Relaxed structures: In2Te3

One point defect at a time was put into In2Te3: Te vacancy (site 1 of 4); Te vacancy (site 4 of 4). The perfect cell has 30 atoms. Its lattice was held, and the atoms relaxed.

In2Te3 (Immm), relaxed in PBE:
{"group": "Immm", "cell": {"a": 4.451, "b": 6.298, "c": 22.43}, "sites": [["In", "4j", 0, 0.5, 0.1014], ["In", "4j", 0, 0.5, 0.3009], ["Te", "2b", 0, 0.5, 0.5], ["Te", "2c", 0, 0, 0.5], ["Te", "4i", 0, 0, 0.1049], ["Te", "4i", 0, 0, 0.2986]]}

A neutral Te vacancy (site 1 of 4) in In2Te3 (Immm), 30-atom cell, relaxed in PBE:
29
Lattice="4.4514 6.2976 0 8.9029 -6.2976 0 2.2257 3.1488 -11.2148" pbc="T T T"
Te 8.903 -0.121 -11.194
Te 8.903 6.419 -11.194
Te 8.903 3.149 -11.103
Te 4.451 6.298 -11.136
In 6.677 0 -9.052
Te 2.226 3.149 -8.951
In 11.184 -0.007 -8.937
In 6.621 6.305 -8.937
Te 6.747 3.145 -8.78
Te 11.058 3.152 -8.78
In 8.921 -3.161 -6.773
In 4.433 3.161 -6.773
Te 4.522 -0.01 -6.732
Te 8.833 0.01 -6.732
In 8.903 3.149 -6.694
Te 4.451 6.298 -6.611
In 10.944 -0.005 -4.553
Te 2.226 3.149 -4.576
In 6.862 6.302 -4.553
Te 11.074 3.124 -4.476
Te 6.732 3.173 -4.476
In 6.677 0 -4.44
In 8.903 3.149 -2.256
In 8.948 -3.33 -2.231
Te 8.951 -0.057 -2.183
Te 4.404 0.057 -2.183
In 4.406 3.33 -2.231
Te 2.072 -0.068 -0.252
Te 11.282 0.068 -0.252

A neutral Te vacancy (site 4 of 4) in In2Te3 (Immm), 30-atom cell, relaxed in PBE:
{"group": "C2/m", "cell": {"a": 7.712, "b": 22.43, "c": 10.905, "beta": 90.02}, "sites": [["In", "4h", 0, 0.1016, 0.5], ["In", "4h", 0, 0.3007, 0.5], ["In", "8j", 0.1595, 0.3988, 0.1645], ["In", "8j", 0.1731, 0.1979, 0.1699], ["Te", "2b", 0, 0.5, 0], ["Te", "4g", 0, 0.111, 0], ["Te", "4g", 0, 0.3003, 0], ["Te", "4i", 0.1502, 0, 0.6782], ["Te", "4i", 0.1504, 0, 0.1722], ["Te", "8j", 0.1611, 0.3922, 0.6612], ["Te", "8j", 0.1681, 0.201, 0.6691]]}
